Orthorhombic Mn4BrClI10 from first principles

This crystal was modelled from V2ClI5 (Amm2) by replacing V by Mn, then replacing 50% of the Cl by Br in an ordered pattern.

How was it computed?
Structure relaxed by r2SCAN+rVV10 in the program VASP. Relaxed separately: rev-vdW-DF2 (VASP).

Computing times, on virtual CPUs of a shared Intel Xeon server
Method | k-points | One run
r2SCAN+rVV10 (VASP) | 5×5×5 | not given
rev-vdW-DF2 (VASP) | 5×5×5 | not given
HSE06 (VASP) | 3×3×3 | not given
PBEsol+DMFT (w2dynamics) | 6×6×6 | 19 min on 16 CPUs
One run is the wall time to compute the 16-atom cell from scratch, at fixed geometry with those k-points, plus any analysis of its bands, orbitals and charges, which differs between methods. DMFT's k-points and times are for primitive cells, which can have fewer atoms, and one run covers its bands and all the iterations of its loop.

A machine-learned potential finds that this structure, once disturbed, distorts and gains at least 8 meV per atom. The formation energy's elemental references include the Br2 molecule, the I2 molecule and antiferromagnetic fcc Mn. The density of states is a broadened average over interpolated bands, and can be 20% or more from the value at the Fermi level itself. The spins were started parallel, and another order may lie lower. The k-mesh alone can make changes of about 3% in the density of states, so its trend here is hardly resolved.

Where are the atoms?
{"space_group": "Imm2 (No. 44)", "abc_angstrom": [11.983, 13.179, 6.768], "angles": [90, 90, 90], "sites": [["Br", "2a", 0, 0, 0.7053], ["Cl", "2b", 0.5, 0, 0.2304], ["Mn", "4d", 0, 0.1236, 0.9968], ["Mn", "4d", 0, 0.3784, 0.9979], ["I", "4d", 0, 0.2474, 0.323], ["I", "8e", 0.3406, 0.2475, 0.3298], ["I", "4c", 0.162, 0, 0.1699], ["I", "4c", 0.3402, 0, 0.6805]]}

What does the calculation predict?
Property | r2SCAN+rVV10 | rev-vdW-DF2
Formation energy (eV/atom) | −0.896 | −0.669
Spin moment per atom (μB) | 1.00 | 1.00
Volume per atom (Å³) | 33.40 | 32.42
Density of states within 0.4 eV of E_F (states/eV per atom) | 0.66 | 0.63

It has no band gap in r2SCAN+rVV10, and the states at the Fermi level are mainly I p and Mn d. Dynamical mean-field theory (PBEsol+DMFT in w2dynamics; U = 6.8 eV and J = 0.76 eV on Mn d; a static U of 3 eV on Br p and 4 eV on Cl p and 3 eV on I p) describes the paramagnet at 600 K. Such results depend on U and J, and some true Mott insulators stay metals. The paramagnet is a bad metal, in which d electrons of Mn scatter too strongly to form quasiparticles, so it has no mass enhancement. It has unscreened d moments of up to 4.4 μB.